Computed properties of NiVF6 (R-3)

This crystal was built from CrMoF6 (P-1) by replacing Mo by V, then replacing Cr by Ni.

VASP relaxed the cell in r2SCAN, with PBE PAW potentials (F, V_sv, Ni), a 520 eV cutoff, Gaussian smearing of 0.1 eV. A copy was also relaxed with PBEsol (VASP) and the machine-learned potential CHGNet 0.3.0.

Computing times, on virtual CPUs of a shared AMD EPYC server
Method | k-points | One run
r2SCAN (VASP) | 10×10×10 | 9.7 min on 16 CPUs
PBEsol (VASP) | 10×10×10 | 3.7 min on 16 CPUs
CHGNet 0.3.0 | n/a | under 1 s on 1 CPU
One run is the wall time to compute the 8-atom cell from scratch, at fixed geometry with those k-points, plus any analysis of its bands, orbitals and charges, which differs between methods.

r2SCAN often misses the gap of magnetic compounds like this one. Bulk NiVF6 was computed with parallel spins. At its relaxed geometry under PBEsol, one antiparallel start ends about 80 meV per magnetic atom lower, so the moment, gap and stability given are not the ground state's.

data_NiVF6
_symmetry_space_group_name_H-M 'R-3'
_symmetry_Int_Tables_number 148
_cell_length_a 4.937
_cell_length_b 4.937
_cell_length_c 13.369
_cell_angle_alpha 90
_cell_angle_beta 90
_cell_angle_gamma 120
loop_
_atom_site_label
_atom_site_fract_x
_atom_site_fract_y
_atom_site_fract_z
F1 0.013 0.3786 0.2474
Ni1 0 0 0
V1 0 0 0.5

At 0 K, CHGNet 0.3.0 finds no imaginary vibration in a supercell of 64 atoms.

Formation energy (eV/atom): r2SCAN gives −2.791, PBEsol gives −2.381
Spin moment per atom (μB): r2SCAN gives 0.38, PBEsol gives 0.37
Volume per atom (Å³): r2SCAN gives 11.76, PBEsol gives 11.85, CHGNet 0.3.0 gives 12.79
Bulk modulus (GPa): CHGNet 0.3.0 gives 21

It has no band gap in r2SCAN, and the states at the Fermi level are mainly V d. PBEsol+DMFT in the program w2dynamics has no result, as its self-consistent loop didn't settle.